Relaxed structures: Ti5TaSiC3

In Ti5TaSiC3, every Ti atom was replaced by V, Zr or Hf. Each began in the structure of Ti5TaSiC3, and the atoms and the lattice relaxed within its symmetry.

Ti5TaSiC3 (P3m1), unstable to distortion according to a learned potential, relaxed in PBEsol (VASP):
{"group": "P3m1", "cell": {"a": 3.019, "c": 16.701}, "sites": [["C", "1a", 0, 0, 0.935], ["C", "1c", "2/3", "1/3", 0.0889], ["C", "1c", "2/3", "1/3", 0.3873], ["Si", "1a", 0, 0, 0.5821], ["Ta", "1c", "2/3", "1/3", 0.8633], ["Ti", "1a", 0, 0, 0.1531], ["Ti", "1a", 0, 0, 0.3195], ["Ti", "1b", "1/3", "2/3", 0.0107], ["Ti", "1b", "1/3", "2/3", 0.4572], ["Ti", "1c", "2/3", "1/3", 0.7029]]}

Ti5TaSiC3 (P3m1), unstable to distortion according to a learned potential, relaxed in LDA (GPAW):
{"group": "P3m1", "cell": {"a": 2.995, "c": 16.514}, "sites": [["C", "1a", 0, 0, 0.9346], ["C", "1c", "2/3", "1/3", 0.0894], ["C", "1c", "2/3", "1/3", 0.3868], ["Si", "1a", 0, 0, 0.5823], ["Ta", "1c", "2/3", "1/3", 0.8629], ["Ti", "1a", 0, 0, 0.1542], ["Ti", "1a", 0, 0, 0.3184], ["Ti", "1b", "1/3", "2/3", 0.0111], ["Ti", "1b", "1/3", "2/3", 0.4572], ["Ti", "1c", "2/3", "1/3", 0.7033]]}

Ti5TaSiC3 (P3m1), unstable to distortion according to a learned potential, relaxed in revTPSS (VASP):
{"group": "P3m1", "cell": {"a": 3.025, "c": 16.742}, "sites": [["C", "1a", 0, 0, 0.9345], ["C", "1c", "2/3", "1/3", 0.0888], ["C", "1c", "2/3", "1/3", 0.3875], ["Si", "1a", 0, 0, 0.5819], ["Ta", "1c", "2/3", "1/3", 0.8627], ["Ti", "1a", 0, 0, 0.1543], ["Ti", "1a", 0, 0, 0.3187], ["Ti", "1b", "1/3", "2/3", 0.0108], ["Ti", "1b", "1/3", "2/3", 0.4581], ["Ti", "1c", "2/3", "1/3", 0.7027]]}

V5TaSiC3 (P3m1), spin-polarized, unstable to distortion according to a learned potential, relaxed in PBEsol (VASP):
{"group": "P3m1", "cell": {"a": 2.905, "c": 15.952}, "sites": [["C", "1a", 0, 0, 0.943], ["C", "1c", "2/3", "1/3", 0.0951], ["C", "1c", "2/3", "1/3", 0.3811], ["Si", "1a", 0, 0, 0.5767], ["Ta", "1c", "2/3", "1/3", 0.8611], ["V", "1a", 0, 0, 0.1598], ["V", "1a", 0, 0, 0.3136], ["V", "1b", "1/3", "2/3", 0.0174], ["V", "1b", "1/3", "2/3", 0.4508], ["V", "1c", "2/3", "1/3", 0.7014]]}

V5TaSiC3 (P3m1), spin-polarized, unstable to distortion according to a learned potential, relaxed in LDA (GPAW):
{"group": "P3m1", "cell": {"a": 2.888, "c": 15.773}, "sites": [["C", "1a", 0, 0, 0.9427], ["C", "1c", "2/3", "1/3", 0.0958], ["C", "1c", "2/3", "1/3", 0.3806], ["Si", "1a", 0, 0, 0.577], ["Ta", "1c", "2/3", "1/3", 0.8609], ["V", "1a", 0, 0, 0.1604], ["V", "1a", 0, 0, 0.3131], ["V", "1b", "1/3", "2/3", 0.0176], ["V", "1b", "1/3", "2/3", 0.4504], ["V", "1c", "2/3", "1/3", 0.7014]]}

Zr5TaSiC3 (P3m1), unstable to distortion according to a learned potential, relaxed in PBEsol (VASP):
{"group": "P3m1", "cell": {"a": 3.235, "c": 17.773}, "sites": [["C", "1a", 0, 0, 0.9227], ["C", "1c", "2/3", "1/3", 0.0838], ["C", "1c", "2/3", "1/3", 0.3931], ["Si", "1a", 0, 0, 0.5875], ["Ta", "1c", "2/3", "1/3", 0.8638], ["Zr", "1a", 0, 0, 0.151], ["Zr", "1a", 0, 0, 0.3224], ["Zr", "1b", "1/3", "2/3", 0.0049], ["Zr", "1b", "1/3", "2/3", 0.4663], ["Zr", "1c", "2/3", "1/3", 0.7045]]}

Zr5TaSiC3 (P3m1), unstable to distortion according to a learned potential, relaxed in LDA (GPAW):
{"group": "P3m1", "cell": {"a": 3.206, "c": 17.605}, "sites": [["C", "1a", 0, 0, 0.9229], ["C", "1c", "2/3", "1/3", 0.0843], ["C", "1c", "2/3", "1/3", 0.3925], ["Si", "1a", 0, 0, 0.5876], ["Ta", "1c", "2/3", "1/3", 0.8637], ["Zr", "1a", 0, 0, 0.1516], ["Zr", "1a", 0, 0, 0.3216], ["Zr", "1b", "1/3", "2/3", 0.0051], ["Zr", "1b", "1/3", "2/3", 0.4658], ["Zr", "1c", "2/3", "1/3", 0.7049]]}

Hf5TaSiC3 (P3m1), unstable to distortion according to a learned potential, relaxed in PBEsol (VASP):
{"group": "P3m1", "cell": {"a": 3.196, "c": 17.631}, "sites": [["C", "1a", 0, 0, 0.9258], ["C", "1c", "2/3", "1/3", 0.0839], ["C", "1c", "2/3", "1/3", 0.3924], ["Hf", "1a", 0, 0, 0.1508], ["Hf", "1a", 0, 0, 0.3221], ["Hf", "1b", "1/3", "2/3", 0.006], ["Hf", "1b", "1/3", "2/3", 0.4646], ["Hf", "1c", "2/3", "1/3", 0.7042], ["Si", "1a", 0, 0, 0.5858], ["Ta", "1c", "2/3", "1/3", 0.8646]]}

Hf5TaSiC3 (P3m1), unstable to distortion according to a learned potential, relaxed in LDA (GPAW):
{"group": "P3m1", "cell": {"a": 3.175, "c": 17.501}, "sites": [["C", "1a", 0, 0, 0.9253], ["C", "1c", "2/3", "1/3", 0.0842], ["C", "1c", "2/3", "1/3", 0.3921], ["Hf", "1a", 0, 0, 0.1514], ["Hf", "1a", 0, 0, 0.3215], ["Hf", "1b", "1/3", "2/3", 0.006], ["Hf", "1b", "1/3", "2/3", 0.4647], ["Hf", "1c", "2/3", "1/3", 0.7045], ["Si", "1a", 0, 0, 0.586], ["Ta", "1c", "2/3", "1/3", 0.8643]]}

Hf5TaSiC3 (P3m1), unstable to distortion according to a learned potential, relaxed in revTPSS (VASP):
{"group": "P3m1", "cell": {"a": 3.201, "c": 17.666}, "sites": [["C", "1a", 0, 0, 0.9257], ["C", "1c", "2/3", "1/3", 0.0839], ["C", "1c", "2/3", "1/3", 0.3926], ["Hf", "1a", 0, 0, 0.151], ["Hf", "1a", 0, 0, 0.3221], ["Hf", "1b", "1/3", "2/3", 0.0058], ["Hf", "1b", "1/3", "2/3", 0.465], ["Hf", "1c", "2/3", "1/3", 0.7039], ["Si", "1a", 0, 0, 0.5858], ["Ta", "1c", "2/3", "1/3", 0.8642]]}

Zr5TaSiC3 (P3m1), held on the lattice of Ti5TaSiC3, relaxed in r2SCAN (VASP):
{"group": "P3m1", "cell": {"a": 3.048, "c": 16.799}, "sites": [["C", "1a", 0, 0, 0.9217], ["C", "1c", "2/3", "1/3", 0.0883], ["C", "1c", "2/3", "1/3", 0.3909], ["Si", "1a", 0, 0, 0.5882], ["Ta", "1c", "2/3", "1/3", 0.8558], ["Zr", "1a", 0, 0, 0.1613], ["Zr", "1a", 0, 0, 0.3157], ["Zr", "1b", "1/3", "2/3", 0.0064], ["Zr", "1b", "1/3", "2/3", 0.4685], ["Zr", "1c", "2/3", "1/3", 0.7032]]}

Zr5TaSiC3 (P3m1), held on the lattice of Ti5TaSiC3, relaxed in PBEsol (VASP):
{"group": "P3m1", "cell": {"a": 3.019, "c": 16.701}, "sites": [["C", "1a", 0, 0, 0.9224], ["C", "1c", "2/3", "1/3", 0.0887], ["C", "1c", "2/3", "1/3", 0.3902], ["Si", "1a", 0, 0, 0.5881], ["Ta", "1c", "2/3", "1/3", 0.8556], ["Zr", "1a", 0, 0, 0.1618], ["Zr", "1a", 0, 0, 0.3151], ["Zr", "1b", "1/3", "2/3", 0.0066], ["Zr", "1b", "1/3", "2/3", 0.4681], ["Zr", "1c", "2/3", "1/3", 0.7035]]}

Zr5TaSiC3 (P3m1), held on the lattice of Ti5TaSiC3, relaxed in LDA (GPAW):
{"group": "P3m1", "cell": {"a": 2.995, "c": 16.514}, "sites": [["C", "1a", 0, 0, 0.9224], ["C", "1c", "2/3", "1/3", 0.0893], ["C", "1c", "2/3", "1/3", 0.3895], ["Si", "1a", 0, 0, 0.5882], ["Ta", "1c", "2/3", "1/3", 0.8555], ["Zr", "1a", 0, 0, 0.1625], ["Zr", "1a", 0, 0, 0.3143], ["Zr", "1b", "1/3", "2/3", 0.0069], ["Zr", "1b", "1/3", "2/3", 0.4677], ["Zr", "1c", "2/3", "1/3", 0.7039]]}
